Relaxed structures: Mg2Zn3Se4Te

One point defect at a time was put into Mg2Zn3Se4Te: Mg vacancy (next to 1 Se and 3 Te); Te-on-Se antisite (site 4 of 4). The perfect cell has 40 atoms. Its lattice was held, and the atoms relaxed.

Mg2Zn3Se4Te (R3m), relaxed in BEEF-vdW (VASP):
{"group": "R3m", "cell": {"a": 4.213, "c": 52.036}, "sites": [["Mg", "3a", 0, 0, 0.1945], ["Mg", "3a", 0, 0, 0.6052], ["Se", "3a", 0, 0, 0.1445], ["Se", "3a", 0, 0, 0.3518], ["Se", "3a", 0, 0, 0.748], ["Se", "3a", 0, 0, 0.9553], ["Te", "3a", 0, 0, 0.5513], ["Zn", "3a", 0, 0, 0.0034], ["Zn", "3a", 0, 0, 0.3999], ["Zn", "3a", 0, 0, 0.796]]}

Mg2Zn3Se4Te (R3m), relaxed in r2SCAN+D3(BJ) (our DFT code):
{"group": "R3m", "cell": {"a": 4.115, "c": 51.05}, "sites": [["Mg", "3a", 0, 0, 0.1939], ["Mg", "3a", 0, 0, 0.6055], ["Se", "3a", 0, 0, 0.1438], ["Se", "3a", 0, 0, 0.352], ["Se", "3a", 0, 0, 0.7478], ["Se", "3a", 0, 0, 0.9562], ["Te", "3a", 0, 0, 0.5515], ["Zn", "3a", 0, 0, 0.004], ["Zn", "3a", 0, 0, 0.3998], ["Zn", "3a", 0, 0, 0.7955]]}

A neutral Mg vacancy (next to 1 Se and 3 Te) in Mg2Zn3Se4Te (R3m), 40-atom cell, relaxed in r2SCAN (our DFT code):
{"group": "R3m", "cell": {"a": 8.28, "c": 51.318}, "sites": [["Mg", "3a", 0, 0, 0.3932], ["Mg", "9b", 0.0006, 0.5003, 0.395], ["Mg", "9b", 0.003, 0.5015, 0.8069], ["Se", "3a", 0, 0, 0.0446], ["Se", "3a", 0, 0, 0.2522], ["Se", "3a", 0, 0, 0.6476], ["Se", "3a", 0, 0, 0.8534], ["Se", "9b", 0.0005, 0.5002, 0.6481], ["Se", "9b", 0.1669, 0.3338, 0.5853], ["Se", "9b", 0.1672, 0.3343, 0.1898], ["Se", "9b", 0.1676, 0.3351, 0.3772], ["Te", "3a", 0, 0, 0.448], ["Te", "9b", 0.0364, 0.5182, 0.4498], ["Zn", "3a", 0, 0, 0.2042], ["Zn", "3a", 0, 0, 0.5994], ["Zn", "3a", 0, 0, 0.9963], ["Zn", "9b", 0.001, 0.5005, 0.5999], ["Zn", "9b", 0.1671, 0.3341, 0.3291], ["Zn", "9b", 0.1743, 0.3486, 0.5371]]}

A neutral Mg vacancy (next to 1 Se and 3 Te) in Mg2Zn3Se4Te (R3m), 40-atom cell, relaxed in PBEsol (our DFT code):
{"group": "R3m", "cell": {"a": 8.227, "c": 51.2}, "sites": [["Mg", "3a", 0, 0, 0.3929], ["Mg", "9b", 0.0006, 0.5003, 0.3957], ["Mg", "9b", 0.0065, 0.5032, 0.8068], ["Se", "3a", 0, 0, 0.0446], ["Se", "3a", 0, 0, 0.2523], ["Se", "3a", 0, 0, 0.6473], ["Se", "3a", 0, 0, 0.8528], ["Se", "9b", 0.0007, 0.5003, 0.648], ["Se", "9b", 0.1671, 0.3342, 0.5852], ["Se", "9b", 0.1672, 0.3345, 0.19], ["Se", "9b", 0.1682, 0.3365, 0.3768], ["Te", "3a", 0, 0, 0.4477], ["Te", "9b", 0.0483, 0.5241, 0.4504], ["Zn", "3a", 0, 0, 0.2042], ["Zn", "3a", 0, 0, 0.5992], ["Zn", "3a", 0, 0, 0.9964], ["Zn", "9b", 0.001, 0.5005, 0.5999], ["Zn", "9b", 0.1673, 0.3345, 0.329], ["Zn", "9b", 0.1745, 0.349, 0.5371]]}

A neutral Mg vacancy (next to 1 Se and 3 Te) in Mg2Zn3Se4Te (R3m), 40-atom cell, relaxed in BEEF-vdW (VASP):
{"group": "R3m", "cell": {"a": 8.425, "c": 52.036}, "sites": [["Mg", "3a", 0, 0, 0.3935], ["Mg", "9b", 0.0004, 0.5002, 0.3953], ["Mg", "9b", 0.0026, 0.5013, 0.8064], ["Se", "3a", 0, 0, 0.0454], ["Se", "3a", 0, 0, 0.252], ["Se", "3a", 0, 0, 0.6479], ["Se", "3a", 0, 0, 0.8524], ["Se", "9b", 0.0005, 0.5002, 0.6483], ["Se", "9b", 0.1669, 0.3339, 0.5851], ["Se", "9b", 0.1671, 0.3343, 0.1891], ["Se", "9b", 0.1675, 0.3349, 0.3779], ["Te", "3a", 0, 0, 0.4481], ["Te", "9b", 0.0341, 0.5171, 0.4498], ["Zn", "3a", 0, 0, 0.2037], ["Zn", "3a", 0, 0, 0.5994], ["Zn", "3a", 0, 0, 0.9968], ["Zn", "9b", 0.001, 0.5005, 0.5999], ["Zn", "9b", 0.1671, 0.3342, 0.3296], ["Zn", "9b", 0.1747, 0.3493, 0.5367]]}

A neutral Mg vacancy (next to 1 Se and 3 Te) in Mg2Zn3Se4Te (R3m), 40-atom cell, relaxed in r2SCAN+D3(BJ) (our DFT code):
{"group": "R3m", "cell": {"a": 8.23, "c": 51.05}, "sites": [["Mg", "3a", 0, 0, 0.3931], ["Mg", "9b", 0.0007, 0.5003, 0.3953], ["Mg", "9b", 0.0036, 0.5018, 0.8069], ["Se", "3a", 0, 0, 0.0448], ["Se", "3a", 0, 0, 0.2523], ["Se", "3a", 0, 0, 0.6475], ["Se", "3a", 0, 0, 0.8528], ["Se", "9b", 0.0006, 0.5003, 0.6481], ["Se", "9b", 0.167, 0.3341, 0.5852], ["Se", "9b", 0.1672, 0.3345, 0.1898], ["Se", "9b", 0.1678, 0.3356, 0.3772], ["Te", "3a", 0, 0, 0.4478], ["Te", "9b", 0.0394, 0.5197, 0.4501], ["Zn", "3a", 0, 0, 0.2042], ["Zn", "3a", 0, 0, 0.5992], ["Zn", "3a", 0, 0, 0.9964], ["Zn", "9b", 0.0011, 0.5005, 0.5999], ["Zn", "9b", 0.1672, 0.3344, 0.3291], ["Zn", "9b", 0.1746, 0.3492, 0.537]]}

A neutral Te-on-Se antisite (site 4 of 4) in Mg2Zn3Se4Te (R3m), 40-atom cell, relaxed in r2SCAN (our DFT code):
{"group": "R3m", "cell": {"a": 8.28, "c": 51.318}, "sites": [["Mg", "3a", 0, 0, 0.394], ["Mg", "3a", 0, 0, 0.8075], ["Mg", "9b", 0.0177, 0.5088, 0.396], ["Mg", "9b", 0.1683, 0.3366, 0.1395], ["Se", "3a", 0, 0, 0.2513], ["Se", "3a", 0, 0, 0.6478], ["Se", "3a", 0, 0, 0.8572], ["Se", "9b", 0.0006, 0.5003, 0.2522], ["Se", "9b", 0.0006, 0.5003, 0.0435], ["Se", "9b", 0.1672, 0.3344, 0.1894], ["Se", "9b", 0.168, 0.336, 0.9805], ["Te", "3a", 0, 0, 0.0441], ["Te", "3a", 0, 0, 0.4479], ["Te", "9b", 0.0021, 0.5011, 0.4497], ["Zn", "3a", 0, 0, 0.2038], ["Zn", "3a", 0, 0, 0.6001], ["Zn", "3a", 0, 0, 0.9936], ["Zn", "9b", 0.0011, 0.5006, 0.2046], ["Zn", "9b", 0.167, 0.334, 0.329], ["Zn", "9b", 0.1676, 0.3352, 0.9329]]}

A neutral Te-on-Se antisite (site 4 of 4) in Mg2Zn3Se4Te (R3m), 40-atom cell, relaxed in PBEsol (our DFT code):
{"group": "R3m", "cell": {"a": 8.227, "c": 51.2}, "sites": [["Mg", "3a", 0, 0, 0.3939], ["Mg", "3a", 0, 0, 0.8079], ["Mg", "9b", 0.0181, 0.5091, 0.396], ["Mg", "9b", 0.1686, 0.3371, 0.1398], ["Se", "3a", 0, 0, 0.2514], ["Se", "3a", 0, 0, 0.6476], ["Se", "3a", 0, 0, 0.8576], ["Se", "9b", 0.0005, 0.5003, 0.2523], ["Se", "9b", 0.0007, 0.5003, 0.043], ["Se", "9b", 0.1673, 0.3345, 0.1898], ["Se", "9b", 0.1679, 0.3358, 0.9804], ["Te", "3a", 0, 0, 0.0437], ["Te", "3a", 0, 0, 0.4477], ["Te", "9b", 0.0021, 0.5011, 0.4497], ["Zn", "3a", 0, 0, 0.204], ["Zn", "3a", 0, 0, 0.6001], ["Zn", "3a", 0, 0, 0.9934], ["Zn", "9b", 0.0012, 0.5006, 0.2049], ["Zn", "9b", 0.167, 0.3341, 0.3287], ["Zn", "9b", 0.1676, 0.3352, 0.9329]]}

A neutral Te-on-Se antisite (site 4 of 4) in Mg2Zn3Se4Te (R3m), 40-atom cell, relaxed in BEEF-vdW (VASP):
{"group": "R3m", "cell": {"a": 8.425, "c": 52.036}, "sites": [["Mg", "3a", 0, 0, 0.3946], ["Mg", "3a", 0, 0, 0.8071], ["Mg", "9b", 0.0173, 0.5087, 0.3962], ["Mg", "9b", 0.1677, 0.3355, 0.139], ["Se", "3a", 0, 0, 0.2512], ["Se", "3a", 0, 0, 0.6481], ["Se", "3a", 0, 0, 0.8565], ["Se", "9b", 0.0005, 0.5003, 0.252], ["Se", "9b", 0.0011, 0.5005, 0.0443], ["Se", "9b", 0.1671, 0.3343, 0.1887], ["Se", "9b", 0.168, 0.3359, 0.9808], ["Te", "3a", 0, 0, 0.0447], ["Te", "3a", 0, 0, 0.4483], ["Te", "9b", 0.0026, 0.5013, 0.4497], ["Zn", "3a", 0, 0, 0.2034], ["Zn", "3a", 0, 0, 0.6001], ["Zn", "3a", 0, 0, 0.9942], ["Zn", "9b", 0.0013, 0.5007, 0.2042], ["Zn", "9b", 0.167, 0.334, 0.3295], ["Zn", "9b", 0.1677, 0.3353, 0.933]]}

A neutral Te-on-Se antisite (site 4 of 4) in Mg2Zn3Se4Te (R3m), 40-atom cell, relaxed in r2SCAN+D3(BJ) (our DFT code):
{"group": "R3m", "cell": {"a": 8.23, "c": 51.05}, "sites": [["Mg", "3a", 0, 0, 0.394], ["Mg", "3a", 0, 0, 0.8077], ["Mg", "9b", 0.0179, 0.509, 0.3961], ["Mg", "9b", 0.1684, 0.3368, 0.1396], ["Se", "3a", 0, 0, 0.2513], ["Se", "3a", 0, 0, 0.6478], ["Se", "3a", 0, 0, 0.8573], ["Se", "9b", 0.0006, 0.5003, 0.2522], ["Se", "9b", 0.0007, 0.5004, 0.0435], ["Se", "9b", 0.1672, 0.3345, 0.1895], ["Se", "9b", 0.168, 0.336, 0.9805], ["Te", "3a", 0, 0, 0.0441], ["Te", "3a", 0, 0, 0.4478], ["Te", "9b", 0.0021, 0.5011, 0.4497], ["Zn", "3a", 0, 0, 0.2037], ["Zn", "3a", 0, 0, 0.6001], ["Zn", "3a", 0, 0, 0.9936], ["Zn", "9b", 0.0012, 0.5006, 0.2046], ["Zn", "9b", 0.167, 0.334, 0.329], ["Zn", "9b", 0.1676, 0.3352, 0.9329]]}
